Relaxed structures: Ti2O3

The amount of Zr in Ti2O3 was varied, by putting it in place of one Ti atom in cells of 35, 20 and 10 atoms. In each cell the atoms and the lattice relaxed.

Zr substituting for Ti in Ti2O3 (Immm), 7.14% Zr, relaxed in r2SCAN:
35
Lattice="-5.9783 3.9476 0 -1.493 -5.9191 4.5507 1.493 5.9191 4.5507" pbc="T T T"
Ti -0.028 0.014 1.297
Zr -2.99 3.947 1.314
Ti -3.115 -0.038 1.442
O -5.943 2.017 1.681
O 0 1.973 1.742
O -2.984 1.941 1.765
O -1.516 -0.005 2.831
O -1.458 3.907 2.855
O -4.521 3.987 2.855
O -4.5 0.019 2.984
Ti -1.439 -1.977 3.193
Ti -4.529 1.938 3.175
Ti -1.47 1.947 3.27
Ti -4.51 5.947 3.27
O -5.999 -1.967 4.453
O -2.966 -1.977 4.453
O -3.004 1.975 4.54
O -2.975 5.919 4.54
O -5.937 1.967 4.577
O 0 1.973 4.601
O -0.042 5.927 4.577
Ti -1.466 -1.987 5.848
Ti -4.357 2.013 5.992
Ti -1.57 1.982 5.965
Ti -4.41 5.911 5.965
O -1.529 -0.042 6.231
O -1.423 3.944 6.151
O -4.556 3.95 6.151
O -4.488 0.033 6.316
O -5.956 1.98 7.382
O 0 1.973 7.382
O -2.972 1.956 7.535
Ti -2.99 3.947 7.474
Ti -2.943 0.036 7.726
Ti -0.055 0.005 7.744

Zr substituting for Ti in Ti2O3 (Immm), 7.14% Zr, relaxed in PBEsol:
35
Lattice="-5.8921 3.9684 0 -1.4701 -5.9483 4.4889 1.4701 5.9483 4.4889" pbc="T T T"
Zr -2.947 3.967 1.298
Ti -2.987 -0.038 1.401
Ti -0.044 -0.004 1.352
O -5.85 2.005 1.592
O -2.923 1.946 1.717
O -0.001 1.983 1.654
O -4.411 0.013 2.923
O -1.483 0.007 2.854
O -4.468 3.984 2.852
O -1.426 3.95 2.852
Ti -1.42 -1.992 3.079
Ti -4.451 1.951 3.136
Ti -1.414 1.962 3.185
Ti -4.479 5.973 3.185
O -5.94 -1.973 4.395
O -2.894 -1.989 4.395
O -5.877 1.977 4.499
O -2.944 1.993 4.494
O -2.95 5.941 4.494
O -0.017 5.957 4.499
O -0.001 1.983 4.559
Ti -1.428 -1.979 5.841
Ti -4.377 2.024 5.89
Ti -1.499 1.982 5.922
Ti -4.395 5.952 5.922
O -4.484 3.965 6.048
O -1.41 3.969 6.048
O -1.514 -0.019 6.081
O -4.441 0.04 6.206
O -5.88 1.98 7.343
O -2.953 1.973 7.412
O -0.001 1.983 7.37
Ti -2.947 3.967 7.423
Ti -2.913 0.035 7.624
Ti -0.052 0.01 7.568

Zr substituting for Ti in Ti2O3 (Immm), 12.5% Zr, relaxed in r2SCAN:
20
Lattice="-3.0099 -3.964 0 3.0099 -3.964 0 3.0099 0 9.1123" pbc="T T T"
Zr 0 -3.964 1.327
Ti 3.01 -3.964 1.294
O 0 -6.001 1.784
O 0 -1.927 1.784
O -1.519 -3.964 2.885
O 1.519 -3.964 2.885
Ti 1.505 -5.946 3.321
Ti 1.505 -1.982 3.321
O 3.01 -5.947 4.61
O 3.01 -1.981 4.61
Ti 1.505 -5.946 5.985
Ti 1.505 -1.982 5.985
O 1.495 -3.964 6.166
O 4.525 -3.964 6.166
O 3.01 -5.959 7.457
Ti 3.01 -3.964 7.523
O 3.01 -1.969 7.457
Ti 0 -3.964 7.669
O 1.5 -3.964 9.006
O 4.52 -3.964 9.006

Zr substituting for Ti in Ti2O3 (Immm), 12.5% Zr, relaxed in PBEsol:
20
Lattice="-2.9633 -3.9668 0 2.9633 -3.9668 0 2.9633 0 9.059" pbc="T T T"
Zr 0 -3.967 1.33
Ti 2.963 -3.967 1.304
O 0 -6.005 1.751
O 0 -1.928 1.751
O -1.508 -3.967 2.902
O 1.508 -3.967 2.902
Ti 1.482 -5.95 3.267
Ti 1.482 -1.983 3.267
O 2.963 -5.955 4.582
O 2.963 -1.979 4.582
Ti 1.482 -5.95 5.966
Ti 1.482 -1.983 5.966
O 1.476 -3.967 6.108
O 4.451 -3.967 6.108
O 2.963 -5.957 7.433
O 2.963 -1.977 7.433
Ti 2.963 -3.967 7.505
Ti 0 -3.967 7.592
O 1.46 -3.967 8.95
O 4.467 -3.967 8.95

Zr substituting for Ti in Ti2O3 (Immm), 12.5% Zr, relaxed in HSE06 (doubtful: the run may have ended in a false, metastable or unconverged electronic or spin state):
20
Lattice="-3.0117 -3.9431 0 3.0117 -3.9431 0 3.0117 0 9.0417" pbc="T T T"
Zr 0 -3.943 1.294
Ti 3.012 -3.943 1.251
O 0 -5.969 1.783
O 0 -1.917 1.783
O -1.502 -3.943 2.84
O 1.502 -3.943 2.84
Ti 1.506 -5.915 3.329
Ti 1.506 -1.972 3.329
O 3.012 -5.902 4.601
O 3.012 -1.984 4.601
Ti 1.506 -5.915 5.998
Ti 1.506 -1.972 5.998
O 1.45 -3.943 6.086
O 4.573 -3.943 6.086
Ti 3.012 -3.943 7.32
O 3.012 -5.953 7.425
O 3.012 -1.933 7.425
Ti 0 -3.943 7.636
O 1.535 -3.943 8.917
O 4.488 -3.943 8.917

Zr substituting for Ti in Ti2O3 (Immm), 25% Zr, relaxed in r2SCAN:
10
Lattice="-3.0274 -4.025 0 3.0213 -4.0205 0 -1.5137 -2.0125 4.6206" pbc="T T T"
Ti -3.027 -4.025 1.379
Zr -0.003 -4.023 1.394
O 0.002 -6.085 1.734
O -0.008 -1.961 1.734
O -1.488 -8.054 2.945
O -1.545 -4.016 2.945
Ti -1.517 -6.035 3.182
Ti -1.514 -2.013 3.261
O -3.055 -6.049 4.575
O 0.021 -6.022 4.575

Zr substituting for Ti in Ti2O3 (Immm), 25% Zr, relaxed in PBEsol:
10
Lattice="-2.9888 -4.029 0 2.9806 -4.0228 0 -1.4944 -2.0145 4.5714" pbc="T T T"
Ti -2.989 -4.029 1.387
Zr -0.004 -4.026 1.402
O 0 -6.092 1.682
O -0.008 -1.96 1.682
O -1.46 -8.059 2.946
O -1.537 -4.022 2.946
Ti -1.499 -6.04 3.135
Ti -1.494 -2.015 3.2
O -3.019 -6.056 4.525
O 0.022 -6.025 4.525

Zr substituting for Ti in Ti2O3 (Immm), 25% Zr, relaxed in HSE06 (doubtful: it relaxed to a cell whose proportions differ from the given one's by over 8%):
10
Lattice="-3.2591 -3.8412 0 3.2584 -3.8412 0 -1.6296 -1.9206 4.5892" pbc="T T T"
Ti -3.259 -3.841 1.277
Zr 0 -3.841 1.274
O 0.026 -5.819 1.821
O -0.027 -1.864 1.821
O -1.634 -7.694 2.815
O -1.626 -3.83 2.815
Ti -1.63 -5.762 3.244
Ti -1.63 -1.921 3.351
O -3.316 -5.782 4.559
O 0.057 -5.742 4.559
